Relaxed structures: HgF2

In HgF2, every Hg atom was replaced by Mg or Cd. Each began in the structure of HgF2, and the atoms and the lattice relaxed within its symmetry.

HgF2 (P42/mnm), relaxed in PBE+D3(BJ) (ABINIT) (doubtful):
{"group": "P4_2/mnm", "cell": {"a": 5.038, "c": 4.135}, "sites": [["F", "4f", 0.2067, 0.7933, 0.5], ["Hg", "2a", 0, 0, 0]]}

CdF2 (P42/mnm), relaxed in PBE+D3(BJ) (ABINIT) (doubtful):
{"group": "P4_2/mnm", "cell": {"a": 5.144, "c": 3.555}, "sites": [["Cd", "2a", 0, 0, 0], ["F", "4f", 0.1932, 0.8068, 0.5]]}

CdF2 (P42/mnm), held on the lattice of HgF2, relaxed in PBE+D3(BJ) (ABINIT) (doubtful):
{"group": "P4_2/mnm", "cell": {"a": 5.038, "c": 4.135}, "sites": [["Cd", "2a", 0, 0, 0], ["F", "4f", 0.1941, 0.8059, 0.5]]}
